Relaxed structures: TaWMoRu

One point defect at a time was put into TaWMoRu: Ru-on-Mo antisite; Ta vacancy. The perfect cell has 32 atoms. Its lattice was held, and the atoms relaxed.

A neutral Ru-on-Mo antisite in TaWMoRu (F-43m), 32-atom cell, relaxed in PBEsol (VASP):
{"group": "F-43m", "cell": {"a": 12.55}, "sites": [["Mo", "4c", 0.25, 0.25, 0.25], ["Mo", "24f", 0, 0, 0.2503], ["Ru", "4a", 0, 0, 0], ["Ru", "4b", 0, 0, 0.5], ["Ru", "4d", 0.25, 0.25, 0.75], ["Ru", "24g", 0.0079, 0.25, 0.75], ["Ta", "16e", 0.1235, 0.1235, 0.6235], ["Ta", "16e", 0.1268, 0.1268, 0.1268], ["W", "16e", 0.1219, 0.1219, 0.8781], ["W", "16e", 0.127, 0.127, 0.373]]}

A neutral Ta vacancy in TaWMoRu (F-43m), 32-atom cell, relaxed in PBEsol (VASP):
{"group": "F-43m", "cell": {"a": 12.55}, "sites": [["Mo", "16e", 0.1256, 0.1256, 0.3744], ["Mo", "16e", 0.1276, 0.1276, 0.8724], ["Ru", "16e", 0.1249, 0.1249, 0.6249], ["Ru", "16e", 0.1267, 0.1267, 0.1267], ["Ta", "4c", 0.25, 0.25, 0.25], ["Ta", "24f", 0, 0, 0.2473], ["W", "4a", 0, 0, 0], ["W", "4b", 0, 0, 0.5], ["W", "24g", 0.0052, 0.25, 0.75]]}
